Crystal record: SrPtBi2 (Cmmm)

This crystal was derived from SrPtAs2 (P2/m) by replacing As by Bi.

We optimised the atoms and lattice with plane-wave PBEsol in our DFT code, keeping the symmetry. For comparison we relaxed it with the hybrid HSE06 (our DFT code), the machine-learned potential PET-OMAD-S and r2SCAN (our DFT code).

Computing times, on virtual CPUs of a shared AMD EPYC server
Method | k-points | One run
PBEsol (our DFT code) | 7×9×7 | 40 s on 1 CPU
r2SCAN (our DFT code) | 7×9×7 | 58 s on 1 CPU
OFR2 (VASP) | 7×9×7 | not given
HSE06 (our DFT code) | 6×7×6 | 42 s on 4 CPUs
HISS (our DFT code) | 6×7×6 | 92 s on 4 CPUs
PET-OMAD-S | n/a | under 1 s on 1 CPU
One run is the wall time to compute the 4-atom cell from scratch, at fixed geometry with those k-points, plus any analysis of its bands, orbitals and charges, which differs between methods.

A machine-learned potential finds that this structure, once disturbed, distorts and gains at least 7 meV per atom. HSE06 tends to make a metal's bands too wide and its moments too large, so a GGA is often nearer to measurement. The density of states is a broadened average over interpolated bands, and can be 20% or more from the value at the Fermi level itself.

The crystal is orthorhombic (Cmmm). Its primitive cell in POSCAR format:
SrPtBi2
1.0
5.3273 0 -0.4011
0 4.3296 0
-1.4214 0 5.1498
Bi Sr Pt
2 1 1
Direct
0.3065 0.5 0.6935
0.6935 0.5 0.3065
0 0 0
0.5 0 0.5

Property | Method and value
Formation energy (eV/atom) | PBEsol gives −0.568, HSE06 gives −0.684, PET-OMAD-S gives −0.570, r2SCAN gives −0.658
Volume per atom (Å³) | PBEsol gives 29.08, HSE06 gives 29.61, PET-OMAD-S gives 29.44, r2SCAN gives 29.85
Bulk modulus (GPa) | PBEsol gives 53, HSE06 gives 51, PET-OMAD-S gives 47, r2SCAN gives 53
Density of states at E_F (states/eV per atom) | PBEsol gives 0.23, HSE06 gives 0.16, r2SCAN gives 0.18
Shear modulus (GPa) | PBEsol gives 16, HSE06 gives 18, PET-OMAD-S gives 14, r2SCAN gives 17
Debye temperature from elasticity (K) | PBEsol gives 139, HSE06 gives 147, PET-OMAD-S gives 128, r2SCAN gives 143

It has no band gap in PBEsol. It has none in HSE06 or HISS either.

A sample of this composition has been made, with a cell that fits Pnma (Gui et al., 2017).

At 0 K, PBEsol finds no imaginary vibration at the zone centre, though PET-OMAD-S finds a vibration that is very soft or unstable.